Relaxed structures: La5Sn2O12

In La5Sn2O12, one Sn atom in 4 was replaced by Al, As or Tl. All runs used one cell of 38 atoms, in which the atoms and the lattice relaxed.

Al substituting for Sn in La5Sn2O12 (C2/m), 1 in 4, relaxed in r2SCAN:
38
Lattice="-6.5086 -3.076 0.0094 -4.2247 3.0692 -7.4017 2.2769 -6.144 -7.4123" pbc="T T T"
O -2.682 -3.076 -12.463
La -6.671 -3.099 -12.299
O -5.027 -4.734 -11.718
Sn -3.078 -4.596 -11.109
Sn -3.09 -1.564 -11.101
O -1.119 -4.72 -10.506
O -7.653 -4.534 -10.482
O -7.677 -1.612 -10.494
La -5.969 -6.192 -9.888
O -3.489 -6.221 -9.849
O -3.49 -3.085 -9.752
O -3.522 0.051 -9.784
La -1.429 -6.19 -8.471
La -7.883 -3.095 -8.462
O 0.418 -4.654 -7.965
O -6.057 -4.628 -7.963
O -6.072 -1.562 -7.989
O -6.09 1.528 -7.982
La -4.233 -3.067 -7.385
O -2.379 -7.727 -6.827
O -2.399 -4.625 -6.841
O -2.374 -1.561 -6.845
O -8.868 -1.546 -6.809
La -0.568 -3.095 -6.356
La -7.031 -0.047 -6.323
O -4.955 -6.099 -5.011
O -4.997 -2.908 -4.991
O -4.948 -0.074 -4.963
La -2.463 -0.018 -4.91
O -0.807 -4.517 -4.31
O -0.814 -1.599 -4.304
O -7.17 -1.489 -4.268
Sn -5.383 -4.468 -3.697
Al -5.361 -1.524 -3.698
O -3.556 -1.473 -3.135
La -1.815 -3.066 -2.516
O -5.748 -2.902 -2.401
La -6.504 -3.073 -0.007

Al substituting for Sn in La5Sn2O12 (C2/m), 1 in 4, relaxed in PBEsol:
38
Lattice="-6.4654 -3.0594 0.0084 -4.1979 3.0531 -7.3442 2.261 -6.1115 -7.3537" pbc="T T T"
O -2.659 -3.057 -12.385
La -6.63 -3.082 -12.208
O -5.012 -4.711 -11.633
Sn -3.059 -4.571 -11.022
Sn -3.071 -1.552 -11.013
O -1.097 -4.698 -10.416
O -7.585 -4.507 -10.394
O -7.609 -1.617 -10.405
La -5.927 -6.16 -9.812
O -3.471 -6.192 -9.754
O -3.475 -3.067 -9.656
O -3.508 0.052 -9.686
La -1.412 -6.158 -8.405
La -7.825 -3.079 -8.393
O -6.021 -4.602 -7.899
O 0.412 -4.632 -7.904
O -6.037 -1.554 -7.924
O -6.052 1.52 -7.919
La -4.208 -3.051 -7.318
O -2.36 -7.689 -6.775
O -2.382 -4.6 -6.788
O -2.357 -1.553 -6.791
O -8.809 -1.538 -6.761
La -0.572 -3.079 -6.311
La -6.994 -0.047 -6.273
O -4.917 -6.065 -4.994
O -4.954 -2.89 -4.969
O -4.912 -0.078 -4.943
La -2.445 -0.016 -4.869
O -0.821 -4.487 -4.283
O -0.827 -1.604 -4.28
O -7.147 -1.473 -4.244
Sn -5.348 -4.44 -3.668
Al -5.326 -1.516 -3.671
O -3.51 -1.455 -3.102
La -1.807 -3.047 -2.494
O -5.719 -2.884 -2.366
La -6.458 -3.06 -0.017

As substituting for Sn in La5Sn2O12 (C2/m), 1 in 4, relaxed in r2SCAN:
38
Lattice="-6.5125 -3.0744 0.0046 -4.2368 3.0761 -7.4031 2.276 -6.1477 -7.4052" pbc="T T T"
O -2.691 -3.088 -12.47
La -6.684 -3.087 -12.297
O -5.019 -4.74 -11.713
Sn -3.086 -4.591 -11.115
Sn -3.101 -1.57 -11.096
O -1.139 -4.729 -10.529
O -7.675 -4.531 -10.485
O -7.699 -1.6 -10.487
O -3.483 -6.306 -9.882
La -6.011 -6.166 -9.884
O -3.534 0.044 -9.769
O -3.497 -3.107 -9.746
La -7.887 -3.083 -8.456
La -1.404 -6.161 -8.448
O -6.06 -4.607 -7.957
O 0.423 -4.631 -7.963
O -6.08 -1.545 -7.981
O -6.098 1.557 -8.003
La -4.237 -9.185 -7.407
La -4.236 -3.042 -7.397
O -2.391 -7.706 -6.837
O -2.407 -4.608 -6.843
O -8.892 -1.518 -6.798
O -2.386 -1.546 -6.831
La -7.075 -0.012 -6.356
La -0.579 -3.084 -6.348
O -4.961 -6.101 -5.012
O -4.997 -2.883 -4.946
O -4.971 -0.168 -4.944
La -2.441 -0.012 -4.919
O -0.801 -4.524 -4.299
O -0.816 -1.588 -4.283
O -7.113 -1.498 -4.253
Sn -5.388 -4.508 -3.687
As -5.373 -1.558 -3.708
O -3.632 -1.495 -3.163
La -1.813 -3.081 -2.509
O -5.758 -2.865 -2.447

As substituting for Sn in La5Sn2O12 (C2/m), 1 in 4, relaxed in PBEsol:
38
Lattice="-6.4706 -3.0594 0.0045 -4.2097 3.0613 -7.349 2.2618 -6.1189 -7.3516" pbc="T T T"
O -2.668 -3.072 -12.398
La -6.642 -3.073 -12.213
O -5.004 -4.722 -11.635
Sn -3.065 -4.569 -11.035
Sn -3.081 -1.561 -11.014
O -1.113 -4.709 -10.445
O -7.608 -4.505 -10.402
O -7.631 -1.604 -10.405
O -3.465 -6.275 -9.791
La -5.971 -6.134 -9.808
O -3.482 -3.092 -9.657
O -3.518 0.042 -9.676
La -1.385 -6.13 -8.385
La -7.829 -3.068 -8.39
O -6.024 -4.583 -7.898
O 0.42 -4.611 -7.905
O -6.043 -1.54 -7.921
O -6.061 1.552 -7.943
La -4.208 -9.141 -7.356
La -4.21 -3.028 -7.341
O -2.373 -7.671 -6.791
O -2.389 -4.585 -6.795
O -2.37 -1.54 -6.782
O -8.833 -1.509 -6.75
La -0.584 -3.069 -6.305
La -7.038 -0.011 -6.312
O -4.923 -6.073 -4.998
O -4.959 -2.873 -4.929
O -4.933 -0.166 -4.928
La -2.424 -0.009 -4.886
O -0.814 -4.496 -4.275
O -0.829 -1.591 -4.258
O -7.087 -1.487 -4.229
Sn -5.354 -4.491 -3.661
As -5.338 -1.549 -3.681
O -3.588 -1.483 -3.134
La -1.802 -3.065 -2.486
O -5.726 -2.854 -2.411

Tl substituting for Sn in La5Sn2O12 (C2/m), 1 in 4, relaxed in r2SCAN:
38
Lattice="-6.544 -3.1331 0.0087 -4.2523 3.1343 -7.4199 2.2938 -6.2694 -7.4297" pbc="T T T"
La -1.965 -3.133 -14.826
O -2.689 -3.116 -12.483
La -6.694 -3.126 -12.332
O -5.057 -4.789 -11.761
Sn -3.106 -4.635 -11.141
Sn -3.096 -1.609 -11.139
O -1.152 -4.798 -10.525
O -7.694 -4.592 -10.511
O -7.691 -1.678 -10.505
La -6.063 -6.243 -9.927
O -3.509 -3.115 -9.793
O -3.524 -0.031 -9.81
O -3.562 -6.129 -9.741
La -1.385 -6.24 -8.476
La -7.926 -3.127 -8.463
O -6.133 -4.683 -7.99
O 0.434 -4.701 -7.991
O -6.103 -1.578 -7.977
O -6.122 1.588 -7.996
La -4.243 -3.154 -7.443
O -2.391 -7.834 -6.869
O -2.371 -4.68 -6.86
O -2.4 -1.58 -6.856
O -8.922 -1.551 -6.826
La -0.577 -3.127 -6.367
La -7.116 0.027 -6.375
O -4.969 -3.282 -5.13
O -4.953 0.131 -5.105
O -4.967 -6.287 -5.028
La -2.48 -0.025 -4.933
O -0.795 -4.605 -4.331
O -0.811 -1.681 -4.319
O -7.416 -1.457 -4.348
Sn -5.395 -4.692 -3.702
Tl -5.41 -1.625 -3.699
O -3.396 -1.476 -3.061
La -1.771 -3.175 -2.493
O -5.833 -3.29 -2.272

Tl substituting for Sn in La5Sn2O12 (C2/m), 1 in 4, relaxed in PBEsol:
38
Lattice="-6.5045 -3.1125 0.0081 -4.2274 3.114 -7.3667 2.2795 -6.2284 -7.3758" pbc="T T T"
La -1.955 -3.117 -14.721
O -2.667 -3.099 -12.409
La -6.653 -3.105 -12.248
O -5.048 -4.761 -11.681
Sn -3.092 -4.612 -11.057
Sn -3.078 -1.597 -11.059
O -1.134 -4.771 -10.436
O -7.631 -4.555 -10.429
O -7.625 -1.669 -10.425
La -6.025 -6.209 -9.856
O -3.498 -3.094 -9.704
O -3.508 -0.028 -9.72
O -3.551 -6.091 -9.644
La -1.37 -6.209 -8.415
La -7.871 -3.107 -8.4
O -6.1 -4.652 -7.931
O 0.426 -4.674 -7.933
O -6.071 -1.57 -7.92
O -6.087 1.576 -7.929
La -4.218 -3.134 -7.389
O -2.373 -7.787 -6.817
O -2.354 -4.65 -6.809
O -2.38 -1.571 -6.808
O -8.869 -1.542 -6.791
La -0.58 -3.108 -6.328
La -7.084 0.019 -6.326
O -4.931 -3.258 -5.113
O -4.919 0.129 -5.09
O -4.928 -6.248 -5.016
La -2.466 -0.019 -4.894
O -0.808 -4.566 -4.308
O -0.818 -1.675 -4.302
O -7.41 -1.43 -4.329
Sn -5.358 -4.66 -3.679
Tl -5.377 -1.612 -3.673
O -3.336 -1.448 -3.027
La -1.762 -3.142 -2.471
O -5.805 -3.268 -2.241
